Relaxed structures: BAsO4

One point defect at a time was put into BAsO4: O vacancy; B vacancy; As-on-B antisite. The perfect cell has 30 atoms. Its lattice was held, and the atoms relaxed.

A neutral O vacancy in BAsO4 (I-4), 30-atom cell, relaxed in PBE (VASP):
29
Lattice="0 0 6.8727 -6.8814 2.2938 3.4364 -2.2938 -6.8814 -3.4364" pbc="T T T"
O -2.987 -5.939 -2.558
As -2.199 -4.463 -1.878
O -5.608 -5.342 -0.793
O -3.56 -3.926 -0.839
B -4.529 -4.602 -0.064
B -0.02 0 0.058
O -3.834 -5.603 0.811
O -5.307 -3.613 0.798
O -3.888 -1.01 0.822
As -4.672 -2.295 1.663
O -3.25 -2.852 2.54
O -5.916 -1.62 2.626
O -7.98 -3.046 2.709
O -1.119 -1.691 2.852
B -2.43 -1.928 3.187
B -6.965 -2.387 3.436
O -3.004 -1.201 4.214
O -6.164 1.209 4.237
O -6.178 -3.328 4.275
O -7.634 -1.304 4.278
As -6.842 -0.066 5.141
As -6.883 -4.608 5.183
As -2.256 0.06 5.197
O -8.151 -3.903 6.111
O -1.029 -0.75 6.075
O -5.588 -0.744 6.091
O -3.57 0.723 6.081
B -4.587 0.012 6.889
O -5.308 1.013 7.684

A neutral B vacancy in BAsO4 (I-4), 30-atom cell, spin-polarized, relaxed in PBE (VASP):
{"group": "C2", "cell": {"a": 14.507, "b": 6.873, "c": 10.258, "beta": 135.0}, "sites": [["As", "2b", 0, 0.7562, 0.5], ["As", "4c", 0.084, 0.2606, 0.2784], ["As", "4c", 0.1861, 0.7312, 0.0938], ["B", "4c", 0.1097, 0.4905, 0.796], ["B", "4c", 0.1993, 0.0085, 0.5844], ["O", "4c", 0.0059, 0.3658, 0.3352], ["O", "4c", 0.0368, 0.1623, 0.9349], ["O", "4c", 0.0667, 0.8138, 0.0946], ["O", "4c", 0.0783, 0.8882, 0.4593], ["O", "4c", 0.0886, 0.587, 0.9028], ["O", "4c", 0.1211, 0.6235, 0.6958], ["O", "4c", 0.1766, 0.4081, 0.2711], ["O", "4c", 0.1871, 0.1421, 0.6881], ["O", "4c", 0.2043, 0.1131, 0.4653], ["O", "4c", 0.24, 0.3918, 0.9373]]}

A neutral As-on-B antisite in BAsO4 (I-4), 30-atom cell, relaxed in PBE (VASP):
{"group": "C2", "cell": {"a": 14.507, "b": 6.873, "c": 10.258, "beta": 135.0}, "sites": [["As", "2a", 0, 0.0712, 0], ["As", "2b", 0, 0.7585, 0.5], ["As", "4c", 0.1055, 0.2516, 0.3423], ["As", "4c", 0.202, 0.7442, 0.092], ["B", "4c", 0.0937, 0.5109, 0.7844], ["B", "4c", 0.213, 0.985, 0.6228], ["O", "4c", 0.0115, 0.0877, 0.8162], ["O", "4c", 0.0334, 0.4178, 0.3731], ["O", "4c", 0.0762, 0.6291, 0.8869], ["O", "4c", 0.0887, 0.8825, 0.4738], ["O", "4c", 0.1227, 0.6314, 0.7], ["O", "4c", 0.1343, 0.886, 0.1454], ["O", "4c", 0.1702, 0.3555, 0.2662], ["O", "4c", 0.1984, 0.0722, 0.7385], ["O", "4c", 0.2046, 0.377, 0.9213], ["O", "4c", 0.2345, 0.1345, 0.5434]]}
